Orthorhombic KNaFe2F7 from first principles

The starting structure is that of Na2Fe2F7 (Imm2), with the Na on one of its sites replaced by K.

Method
VASP relaxed the atoms and the lattice in PBE+U, with PBE PAW potentials (F, Na_pv, K_sv, Fe_pv), a 520 eV cutoff, Gaussian smearing of 0.05 eV, U = 5.3 eV on Fe d and 4×4×4 k-points along the computed cell's own vectors. r2SCAN was run once at that geometry, with no U, from the same starting spins. The spins are collinear and spin–orbit coupling is left out, so no moment has an orbital part. An atom's moment is the part within a sphere round it, so the atoms' moments needn't add up to the cell's. In a test, such moments on V to Ni lay typically 0.2 to 0.4 μB from measured ordered moments. In a test, a search of spin orders like the one below ended with antiparallel spins for three in four known antiferromagnets, and with parallel ones for seven in eight ferromagnets.

Computing times, on virtual CPUs of a shared Intel Xeon server
Method | k-points | Work | Runs | Total CPU time
PBE+U (VASP) | 4×4×4 | 1 cell of 22 atoms, relaxed | 7 | 40 h
r2SCAN (VASP) | 4×4×4 | 1 cell of 22 atoms, fixed geometry | 1 | 4.5 h
A total includes any relaxation, mostly from another method's geometry, and further runs for band edges, spin states, other properties or references, whose cells and meshes can differ.

The relaxed crystal lies within 0.1 Å of the higher symmetry Imma. In a test of crystals so near a higher symmetry, about one in twenty had stopped over 1 meV per atom short of its minimum. The PBE+U formation energy is against the pure elements, each relaxed by the same method but with no U on Fe. It includes the fitted corrections of Wang et al. (2021) that the Materials Project uses: −0.462 eV for each F and −2.256 eV for each Fe. In a test on known compounds, such values lay typically 0.05 eV per atom from measured enthalpies, and over 0.18 in one case of ten. It doesn't show whether the crystal is stable against other compounds.

Structure
The crystal is orthorhombic, Imm2 (No. 44), with a = 7.425 Å, b = 11.003 Å, c = 7.725 Å. These and the sites are of the conventional cell, and the computed one has 22 atoms.

Element | Site | Position | Spin moment in PBE+U (μB) | Spin moment in r2SCAN (μB)
F | 4d | 0, 0.3225, 0.8689 | 0.08 | 0.09
F | 8e | 0.3064, 0.1354, 0.0765 | 0.06 | 0.04
F | 8e | 0.3065, 0.3646, 0.1991 | 0.06 | 0.04
F | 2a | 0, 0, 0.9954 | −0.04 | −0.09
F | 4d | 0, 0.1775, 0.4066 | 0.08 | 0.09
F | 2b | 0, 1/2, 0.2799 | −0.04 | −0.09
Na | 4d | 0, 0.2494, 0.1374 | 0.00 | 0.00
K | 4c | 0.2501, 0, 0.3881 | 0.00 | 0.00
Fe | 4d | 0, 1/4, 0.6377 | 4.42 | 4.17
Fe | 4c | 0.2501, 0, 0.8877 | −3.77 | −3.85

Results
Net spin moment of the 22-atom cell: PBE+U gives 2.00 μB, r2SCAN gives 1.20 μB
Formation energy: PBE+U gives −2.837 eV/atom
Volume: PBE+U gives 14.34 Å³ per atom

In PBE+U the state given has antiparallel spins that don't cancel, and a gap at the computed k-points. Its spins started with sizes of 5 μB on Fe. The crystal was first relaxed from a start with parallel spins, and two other patterns of signs were then tried at that geometry. The lower lay 30 meV per atom of Fe below the first state, so it was relaxed in its turn and is the one given. The first had parallel spins, with a net moment of 18.00 μB for this cell. An order that wasn't tried may lie lower. The relaxation kept the symmetry of the atoms and their starting spins. Any distortions of under 0.02 Å were then averaged out. r2SCAN reached another spin state than PBE+U did.